Relaxed structures: AlN

Films of AlN with (110) faces were cut to different thicknesses. Each has the bulk's composition, and bare surfaces. The in-plane lattice was held at the bulk's, and all atoms relaxed.

The (110) surface of AlN (Fm-3m), 4.3 Å film, relaxed in r2SCAN (VASP):
6
Lattice="2.8524 0 0 0 4.0339 0 0 0 15.863" pbc="T T F"
N 1.426 0 6.545
Al 1.426 2.017 6.593
Al 0 0 7.931
N 0 2.017 7.931
N 1.426 0 9.318
Al 1.426 2.017 9.27

The (110) surface of AlN (Fm-3m), 4.3 Å film, relaxed in PBEsol (GPAW):
6
Lattice="2.8672 0 0 0 4.0549 0 0 0 15.863" pbc="T T F"
N 1.434 0 6.528
Al 1.434 2.027 6.569
Al 0 0 7.931
N 0 2.027 7.931
N 1.434 0 9.335
Al 1.434 2.027 9.294

The (110) surface of AlN (Fm-3m), 10.0 Å film, relaxed in r2SCAN (VASP):
14
Lattice="2.8524 0 0 0 4.0339 0 0 0 21.589" pbc="T T F"
N 1.426 0 6.557
Al 1.426 2.017 6.646
Al 0 0 7.851
N 0 2.017 7.926
N 1.426 0 9.376
Al 1.426 2.017 9.395
Al 0 0 10.794
N 0 2.017 10.794
N 1.426 0 12.213
Al 1.426 2.017 12.194
Al 0 0 13.738
N 0 2.017 13.663
Al 1.426 2.017 14.943
N 1.426 0 15.032

The (110) surface of AlN (Fm-3m), 15.7 Å film, relaxed in r2SCAN (VASP):
22
Lattice="2.8524 0 0 0 4.0339 0 0 0 27.3149" pbc="T T F"
N 1.426 0 6.568
Al 1.426 2.017 6.658
Al 0 0 7.857
N 0 2.017 7.935
N 1.426 0 9.388
Al 1.426 2.017 9.413
Al 0 0 10.788
N 0 2.017 10.802
N 1.426 0 12.233
Al 1.426 2.017 12.237
Al 0 0 13.657
N 0 2.017 13.657
N 1.426 0 15.082
Al 1.426 2.017 15.078
Al 0 0 16.527
N 0 2.017 16.513
N 1.426 0 17.926
Al 1.426 2.017 17.902
N 0 2.017 19.38
Al 0 0 19.458
N 1.426 0 20.747
Al 1.426 2.017 20.657

The (110) surface of AlN (Fm-3m), 21.5 Å film, relaxed in r2SCAN (VASP):
30
Lattice="2.8524 0 0 0 4.0339 0 0 0 33.0409" pbc="T T F"
N 1.426 0 6.575
Al 1.426 2.017 6.666
Al 0 0 7.865
N 0 2.017 7.943
N 1.426 0 9.396
Al 1.426 2.017 9.421
Al 0 0 10.796
N 0 2.017 10.81
N 1.426 0 12.242
Al 1.426 2.017 12.248
Al 0 0 13.664
N 0 2.017 13.666
N 1.426 0 15.094
Al 1.426 2.017 15.095
Al 0 0 16.52
N 0 2.017 16.52
N 1.426 0 17.947
Al 1.426 2.017 17.946
Al 0 0 19.377
N 0 2.017 19.375
N 1.426 0 20.799
Al 1.426 2.017 20.793
Al 0 0 22.245
N 0 2.017 22.231
N 1.426 0 23.645
Al 1.426 2.017 23.62
N 0 2.017 25.098
Al 0 0 25.176
Al 1.426 2.017 26.375
N 1.426 0 26.466
